Orthorhombic SrCoIn4 from first principles

The starting structure is that of SrIrIn4 (Pmma), with Ir replaced by Co.

VASP relaxed the atoms and the lattice in PBE, with PBE PAW potentials (Co, Sr_sv, In_d), a 520 eV cutoff, Gaussian smearing of 0.1 eV and 3×6×4 k-points along the computed cell's own vectors. The spins are collinear and spin–orbit coupling is left out, so no moment has an orbital part. An atom's moment is the part within a sphere round it, so the atoms' moments needn't add up to the cell's.

Computing times, on virtual CPUs of a shared server
Method | k-points | Work | Runs | Total CPU time
PBE (VASP) | 3×6×4 | 1 cell of 12 atoms, relaxed | 7 | 11 h
A total includes any relaxation, mostly from another method's geometry, and further runs for band edges, spin states, other properties or references, whose cells and meshes can differ.

The PBE formation energy is against the pure elements, each relaxed by the same method, and has no fitted corrections. In a test on known compounds, such values lay typically 0.05 eV per atom from measured enthalpies, and over 0.18 in one case of ten. It doesn't show whether the crystal is stable against other compounds.

The crystal is orthorhombic, Pmma (No. 51), with a = 8.667 Å, b = 4.291 Å, c = 7.751 Å. These and the sites are of the conventional cell, and the computed one has 12 atoms.

Element | Site | Position | Spin moment in PBE (μB)
Co | 2e | 3/4, 0, 0.1781 | 0.00
Sr | 2e | 1/4, 0, 0.3968 | 0.00
In | 4j | 0.0710, 1/2, 0.6953 | 0.00
In | 2f | 1/4, 1/2, 0.0574 | 0.00
In | 2a | 0, 0, 0 | 0.00

Net spin moment of the 12-atom cell: PBE gives 0.00 μB
Formation energy: PBE gives −0.215 eV/atom
Volume: PBE gives 24.02 Å³ per atom

In PBE the state given has no atom with a moment of 0.1 μB or more, and no gap or one of under 0.1 eV. Its spins started with sizes of 2.5 μB on Co. The crystal was first relaxed from a start with parallel spins, and two other patterns of signs were then tried at that geometry. Both ended with much the same moments as the first. An order that wasn't tried may lie lower. The relaxation kept the symmetry of the atoms and their starting spins. Any distortions of under 0.02 Å were then averaged out.